Relaxed structures: MgZn2O3

The amount of Ag in MgZn2O3 was varied, by putting it in place of one Zn atom (site 3 of 3) in cells of 48, 24 and 12 atoms. In each cell the atoms and the lattice relaxed.

MgZn2O3 (Pmm2), relaxed in r2SCAN+D3(BJ)-ATM:
{"group": "Pmm2", "cell": {"a": 3.225, "b": 9.658, "c": 4.514}, "sites": [["Mg", "2g", 0, 0.333, 0.9976], ["O", "1b", 0, 0.5, 0.245], ["O", "1c", 0.5, 0, 0.7519], ["O", "2g", 0, 0.1678, 0.2498], ["O", "2h", 0.5, 0.3336, 0.7523], ["Zn", "1a", 0, 0, 0.0043], ["Zn", "1d", 0.5, 0.5, 0.4976], ["Zn", "2h", 0.5, 0.1667, 0.501]]}

Ag substituting for Zn (site 3 of 3) in MgZn2O3 (Pmm2), 6.25% Ag, spin-polarized, relaxed in r2SCAN:
{"group": "Amm2", "cell": {"a": 9.689, "b": 12.943, "c": 9.143}, "sites": [["Ag", "2b", 0.5, 0, 0.3745], ["Mg", "8f", 0.3301, 0.1259, 0.1186], ["Mg", "8f", 0.3313, 0.127, 0.629], ["O", "2a", 0, 0, 0.0004], ["O", "2a", 0, 0, 0.5014], ["O", "4c", 0.3157, 0, 0.5167], ["O", "4c", 0.3326, 0, 0.9991], ["O", "4d", 0, 0.2487, 0.5025], ["O", "4e", 0.5, 0.1245, 0.7495], ["O", "4e", 0.5, 0.1375, 0.2313], ["O", "8f", 0.1657, 0.1268, 0.7536], ["O", "8f", 0.1673, 0.1239, 0.2482], ["O", "8f", 0.3322, 0.2479, 0.4987], ["Zn", "2b", 0.5, 0, 0.8745], ["Zn", "4c", 0.1657, 0, 0.8741], ["Zn", "4c", 0.1659, 0, 0.3752], ["Zn", "4d", 0, 0.1244, 0.629], ["Zn", "4d", 0, 0.1249, 0.1252], ["Zn", "4e", 0.5, 0.2497, 0.3747], ["Zn", "8f", 0.165, 0.2474, 0.3755]]}

Ag substituting for Zn (site 3 of 3) in MgZn2O3 (Pmm2), 6.25% Ag, spin-polarized, relaxed in PBEsol:
{"group": "Amm2", "cell": {"a": 9.695, "b": 12.957, "c": 9.121}, "sites": [["Ag", "2b", 0.5, 0, 0.3743], ["Mg", "8f", 0.3299, 0.1257, 0.1189], ["Mg", "8f", 0.3313, 0.127, 0.6286], ["O", "2a", 0, 0, 0.0007], ["O", "2a", 0, 0, 0.5016], ["O", "4c", 0.3163, 0, 0.5153], ["O", "4c", 0.3325, 0, 0.9984], ["O", "4d", 0, 0.2488, 0.5026], ["O", "4e", 0.5, 0.1245, 0.75], ["O", "4e", 0.5, 0.1372, 0.2325], ["O", "8f", 0.1652, 0.1267, 0.7537], ["O", "8f", 0.1666, 0.124, 0.2488], ["O", "8f", 0.3321, 0.2482, 0.4982], ["Zn", "2b", 0.5, 0, 0.8744], ["Zn", "4c", 0.1655, 0, 0.874], ["Zn", "4c", 0.1658, 0, 0.3751], ["Zn", "4d", 0, 0.1243, 0.6288], ["Zn", "4d", 0, 0.1249, 0.1253], ["Zn", "4e", 0.5, 0.2497, 0.3749], ["Zn", "8f", 0.1649, 0.2476, 0.3755]]}

Ag substituting for Zn (site 3 of 3) in MgZn2O3 (Pmm2), 6.25% Ag, spin-polarized, relaxed in r2SCAN+D3(BJ)-ATM:
{"group": "Amm2", "cell": {"a": 9.665, "b": 12.911, "c": 9.121}, "sites": [["Ag", "2b", 0.5, 0, 0.3746], ["Mg", "8f", 0.3301, 0.1259, 0.1185], ["Mg", "8f", 0.3313, 0.127, 0.6291], ["O", "2a", 0, 0, 0.0004], ["O", "2a", 0, 0, 0.5013], ["O", "4c", 0.3158, 0, 0.5169], ["O", "4c", 0.3326, 0, 0.9991], ["O", "4d", 0, 0.2487, 0.5025], ["O", "4e", 0.5, 0.1245, 0.7496], ["O", "4e", 0.5, 0.1374, 0.2312], ["O", "8f", 0.1657, 0.1269, 0.7536], ["O", "8f", 0.1674, 0.1239, 0.2481], ["O", "8f", 0.3321, 0.2479, 0.4988], ["Zn", "2b", 0.5, 0, 0.8745], ["Zn", "4c", 0.1657, 0, 0.874], ["Zn", "4c", 0.166, 0, 0.3752], ["Zn", "4d", 0, 0.1243, 0.629], ["Zn", "4d", 0, 0.1249, 0.1251], ["Zn", "4e", 0.5, 0.2496, 0.3748], ["Zn", "8f", 0.165, 0.2473, 0.3755]]}

Ag substituting for Zn (site 3 of 3) in MgZn2O3 (Pmm2), 12.5% Ag, spin-polarized, relaxed in r2SCAN:
{"group": "Amm2", "cell": {"a": 9.724, "b": 6.479, "c": 9.216}, "sites": [["Ag", "2b", 0.5, 0, 0.5025], ["Mg", "8f", 0.3282, 0.2485, 0.2488], ["O", "2a", 0, 0, 0.126], ["O", "2a", 0, 0, 0.6286], ["O", "4c", 0.3115, 0, 0.6366], ["O", "4c", 0.333, 0, 0.1246], ["O", "4e", 0.5, 0.2283, 0.8586], ["O", "8f", 0.1651, 0.2484, 0.3766], ["Zn", "2b", 0.5, 0, 0.9991], ["Zn", "4c", 0.1617, 0, 0.4998], ["Zn", "4c", 0.1659, 0, 0.9995], ["Zn", "4d", 0, 0.2496, 0.2521]]}

Ag substituting for Zn (site 3 of 3) in MgZn2O3 (Pmm2), 12.5% Ag, spin-polarized, relaxed in PBEsol:
{"group": "Amm2", "cell": {"a": 9.725, "b": 6.488, "c": 9.188}, "sites": [["Ag", "2b", 0.5, 0, 0.5027], ["Mg", "8f", 0.3284, 0.2483, 0.2488], ["O", "2a", 0, 0, 0.1263], ["O", "2a", 0, 0, 0.6284], ["O", "4c", 0.3124, 0, 0.6354], ["O", "4c", 0.3328, 0, 0.124], ["O", "4e", 0.5, 0.229, 0.86], ["O", "8f", 0.1646, 0.2487, 0.3769], ["Zn", "2b", 0.5, 0, 0.9994], ["Zn", "4c", 0.1619, 0, 0.4994], ["Zn", "4c", 0.1657, 0, 0.9996], ["Zn", "4d", 0, 0.2497, 0.2519]]}

Ag substituting for Zn (site 3 of 3) in MgZn2O3 (Pmm2), 12.5% Ag, spin-polarized, relaxed in r2SCAN+D3(BJ)-ATM:
{"group": "Amm2", "cell": {"a": 9.699, "b": 6.464, "c": 9.194}, "sites": [["Ag", "2b", 0.5, 0, 0.5027], ["Mg", "8f", 0.3282, 0.2483, 0.2489], ["O", "2a", 0, 0, 0.1258], ["O", "2a", 0, 0, 0.6285], ["O", "4c", 0.3115, 0, 0.6367], ["O", "4c", 0.333, 0, 0.1246], ["O", "4e", 0.5, 0.2284, 0.8587], ["O", "8f", 0.1652, 0.2484, 0.3766], ["Zn", "2b", 0.5, 0, 0.9992], ["Zn", "4c", 0.1617, 0, 0.4997], ["Zn", "4c", 0.166, 0, 0.9994], ["Zn", "4d", 0, 0.2495, 0.2519]]}
